Relaxed structures: In6N5P

In In6N5P, every In atom was replaced by Al or Ga. Each began in the structure of In6N5P, and the atoms and the lattice relaxed within its symmetry.

In6N5P (P3m1), relaxed in PBEsol (Quantum ESPRESSO):
{"group": "P3m1", "cell": {"a": 3.608, "c": 17.864}, "sites": [["In", "1b", "1/3", "2/3", 0.3104], ["In", "1b", "1/3", "2/3", 0.6821], ["In", "1b", "1/3", "2/3", 0.9963], ["In", "1c", "2/3", "1/3", 0.1529], ["In", "1c", "2/3", "1/3", 0.5247], ["In", "1c", "2/3", "1/3", 0.8394], ["N", "1b", "1/3", "2/3", 0.1179], ["N", "1b", "1/3", "2/3", 0.8027], ["N", "1c", "2/3", "1/3", 0.2748], ["N", "1c", "2/3", "1/3", 0.6445], ["N", "1c", "2/3", "1/3", 0.9605], ["P", "1b", "1/3", "2/3", 0.4538]]}

In6N5P (P3m1), relaxed in PBE+D3 (VASP):
{"group": "P3m1", "cell": {"a": 3.641, "c": 18.025}, "sites": [["In", "1b", "1/3", "2/3", 0.3112], ["In", "1b", "1/3", "2/3", 0.6816], ["In", "1b", "1/3", "2/3", 0.9965], ["In", "1c", "2/3", "1/3", 0.1534], ["In", "1c", "2/3", "1/3", 0.5241], ["In", "1c", "2/3", "1/3", 0.8392], ["N", "1b", "1/3", "2/3", 0.118], ["N", "1b", "1/3", "2/3", 0.8022], ["N", "1c", "2/3", "1/3", 0.2753], ["N", "1c", "2/3", "1/3", 0.644], ["N", "1c", "2/3", "1/3", 0.9603], ["P", "1b", "1/3", "2/3", 0.4541]]}

In6N5P (P3m1), relaxed in PBE+D3(BJ) (CP2K):
{"group": "P3m1", "cell": {"a": 3.649, "c": 18.058}, "sites": [["In", "1b", "1/3", "2/3", 0.3114], ["In", "1b", "1/3", "2/3", 0.6815], ["In", "1b", "1/3", "2/3", 0.9965], ["In", "1c", "2/3", "1/3", 0.1535], ["In", "1c", "2/3", "1/3", 0.5239], ["In", "1c", "2/3", "1/3", 0.8391], ["N", "1b", "1/3", "2/3", 0.1181], ["N", "1b", "1/3", "2/3", 0.8022], ["N", "1c", "2/3", "1/3", 0.2755], ["N", "1c", "2/3", "1/3", 0.6439], ["N", "1c", "2/3", "1/3", 0.9604], ["P", "1b", "1/3", "2/3", 0.454]]}

Al6N5P (P3m1), relaxed in PBE+D3 (VASP):
{"group": "P3m1", "cell": {"a": 3.207, "c": 15.871}, "sites": [["Al", "1b", "1/3", "2/3", 0.3048], ["Al", "1b", "1/3", "2/3", 0.685], ["Al", "1b", "1/3", "2/3", 0.9951], ["Al", "1c", "2/3", "1/3", 0.15], ["Al", "1c", "2/3", "1/3", 0.5303], ["Al", "1c", "2/3", "1/3", 0.8401], ["N", "1b", "1/3", "2/3", 0.1152], ["N", "1b", "1/3", "2/3", 0.805], ["N", "1c", "2/3", "1/3", 0.2703], ["N", "1c", "2/3", "1/3", 0.6502], ["N", "1c", "2/3", "1/3", 0.9601], ["P", "1b", "1/3", "2/3", 0.4539]]}

Al6N5P (P3m1), relaxed in PBE+D3(BJ) (CP2K):
{"group": "P3m1", "cell": {"a": 3.199, "c": 15.775}, "sites": [["Al", "1b", "1/3", "2/3", 0.3049], ["Al", "1b", "1/3", "2/3", 0.6846], ["Al", "1b", "1/3", "2/3", 0.9949], ["Al", "1c", "2/3", "1/3", 0.1499], ["Al", "1c", "2/3", "1/3", 0.53], ["Al", "1c", "2/3", "1/3", 0.8398], ["N", "1b", "1/3", "2/3", 0.1154], ["N", "1b", "1/3", "2/3", 0.805], ["N", "1c", "2/3", "1/3", 0.2706], ["N", "1c", "2/3", "1/3", 0.6502], ["N", "1c", "2/3", "1/3", 0.9603], ["P", "1b", "1/3", "2/3", 0.4542]]}

Ga6N5P (P3m1), relaxed in PBE+D3 (VASP):
{"group": "P3m1", "cell": {"a": 3.294, "c": 16.397}, "sites": [["Ga", "1b", "1/3", "2/3", 0.3111], ["Ga", "1b", "1/3", "2/3", 0.682], ["Ga", "1b", "1/3", "2/3", 0.9965], ["Ga", "1c", "2/3", "1/3", 0.1536], ["Ga", "1c", "2/3", "1/3", 0.5254], ["Ga", "1c", "2/3", "1/3", 0.8393], ["N", "1b", "1/3", "2/3", 0.1168], ["N", "1b", "1/3", "2/3", 0.8018], ["N", "1c", "2/3", "1/3", 0.2743], ["N", "1c", "2/3", "1/3", 0.6444], ["N", "1c", "2/3", "1/3", 0.9594], ["P", "1b", "1/3", "2/3", 0.4554]]}

Ga6N5P (P3m1), relaxed in PBE+D3(BJ) (CP2K):
{"group": "P3m1", "cell": {"a": 3.3, "c": 16.404}, "sites": [["Ga", "1b", "1/3", "2/3", 0.3116], ["Ga", "1b", "1/3", "2/3", 0.6816], ["Ga", "1b", "1/3", "2/3", 0.9967], ["Ga", "1c", "2/3", "1/3", 0.1538], ["Ga", "1c", "2/3", "1/3", 0.5248], ["Ga", "1c", "2/3", "1/3", 0.8391], ["N", "1b", "1/3", "2/3", 0.1172], ["N", "1b", "1/3", "2/3", 0.8017], ["N", "1c", "2/3", "1/3", 0.2747], ["N", "1c", "2/3", "1/3", 0.6441], ["N", "1c", "2/3", "1/3", 0.9595], ["P", "1b", "1/3", "2/3", 0.4552]]}
